Relaxed structures: HfZrO4

One point defect at a time was put into HfZrO4: O vacancy (site 2 of 4); Hf-on-Zr antisite; Zr-on-Hf antisite. The perfect cell has 48 atoms. Its lattice was held, and the atoms relaxed.

A neutral O vacancy (site 2 of 4) in HfZrO4 (Pmmn), 48-atom cell, relaxed in PBE:
{"group": "Fmm2", "cell": {"a": 7.226, "b": 14.45, "c": 21.094}, "sites": [["Hf", "8b", 0.25, 0.25, 0.4377], ["Hf", "8c", 0, 0.1243, 0.5619], ["Hf", "8c", 0, 0.1249, 0.0635], ["Hf", "8d", 0.2478, 0, 0.9377], ["O", "4a", 0, 0, 0.114], ["O", "4a", 0, 0, 0.3569], ["O", "4a", 0, 0, 0.4833], ["O", "4a", 0, 0, 0.608], ["O", "4a", 0, 0, 0.7357], ["O", "4a", 0, 0, 0.8626], ["O", "4a", 0, 0, 0.9875], ["O", "8c", 0, 0.2451, 0.7362], ["O", "8c", 0, 0.2462, 0.861], ["O", "8c", 0, 0.2493, 0.6106], ["O", "8c", 0, 0.2497, 0.4859], ["O", "16e", 0.2443, 0.118, 0.2637], ["O", "16e", 0.2455, 0.125, 0.3897], ["O", "16e", 0.2476, 0.1256, 0.139], ["O", "16e", 0.249, 0.1246, 0.0145], ["Zr", "8b", 0.25, 0.25, 0.186], ["Zr", "8c", 0, 0.1225, 0.8106], ["Zr", "8c", 0, 0.1267, 0.3142], ["Zr", "8d", 0.2415, 0, 0.189]]}

A neutral Hf-on-Zr antisite in HfZrO4 (Pmmn), 48-atom cell, relaxed in PBE:
{"group": "Fmm2", "cell": {"a": 7.226, "b": 14.45, "c": 21.094}, "sites": [["Hf", "4a", 0, 0, 0.1874], ["Hf", "4a", 0, 0, 0.6873], ["Hf", "4a", 0, 0, 0.9378], ["Hf", "8c", 0, 0.25, 0.1873], ["Hf", "16e", 0.2499, 0.1249, 0.0626], ["O", "8b", 0.25, 0.25, 0.0147], ["O", "8b", 0.25, 0.25, 0.1393], ["O", "8b", 0.25, 0.25, 0.2639], ["O", "8b", 0.25, 0.25, 0.3893], ["O", "8c", 0, 0.1246, 0.8609], ["O", "8c", 0, 0.1246, 0.3608], ["O", "8c", 0, 0.1248, 0.9859], ["O", "8c", 0, 0.1248, 0.4862], ["O", "8c", 0, 0.1249, 0.6107], ["O", "8c", 0, 0.125, 0.7354], ["O", "8c", 0, 0.125, 0.2353], ["O", "8c", 0, 0.1251, 0.1107], ["O", "8d", 0.2485, 0, 0.0145], ["O", "8d", 0.2492, 0, 0.8894], ["O", "8d", 0.2497, 0, 0.2638], ["O", "8d", 0.2499, 0, 0.1392], ["Zr", "4a", 0, 0, 0.4373], ["Zr", "8c", 0, 0.2499, 0.9378], ["Zr", "16e", 0.2499, 0.1249, 0.8124]]}

A neutral Zr-on-Hf antisite in HfZrO4 (Pmmn), 48-atom cell, relaxed in PBE:
{"group": "Fmm2", "cell": {"a": 7.226, "b": 14.45, "c": 21.094}, "sites": [["Hf", "4a", 0, 0, 0.1873], ["Hf", "8c", 0, 0.2499, 0.1878], ["Hf", "16e", 0.2499, 0.1251, 0.3124], ["O", "8b", 0.25, 0.25, 0.1112], ["O", "8b", 0.25, 0.25, 0.2358], ["O", "8b", 0.25, 0.25, 0.3605], ["O", "8b", 0.25, 0.25, 0.4858], ["O", "8c", 0, 0.1249, 0.5142], ["O", "8c", 0, 0.125, 0.3888], ["O", "8c", 0, 0.125, 0.8889], ["O", "8c", 0, 0.1251, 0.0142], ["O", "8c", 0, 0.1252, 0.1396], ["O", "8c", 0, 0.1252, 0.6394], ["O", "8c", 0, 0.1254, 0.2642], ["O", "8c", 0, 0.1254, 0.7644], ["O", "8d", 0.2485, 0, 0.1111], ["O", "8d", 0.2491, 0, 0.2359], ["O", "8d", 0.2498, 0, 0.8604], ["O", "8d", 0.25, 0, 0.9857], ["Zr", "4a", 0, 0, 0.4374], ["Zr", "4a", 0, 0, 0.6877], ["Zr", "4a", 0, 0, 0.9373], ["Zr", "8c", 0, 0.25, 0.9374], ["Zr", "16e", 0.2499, 0.1251, 0.0626]]}
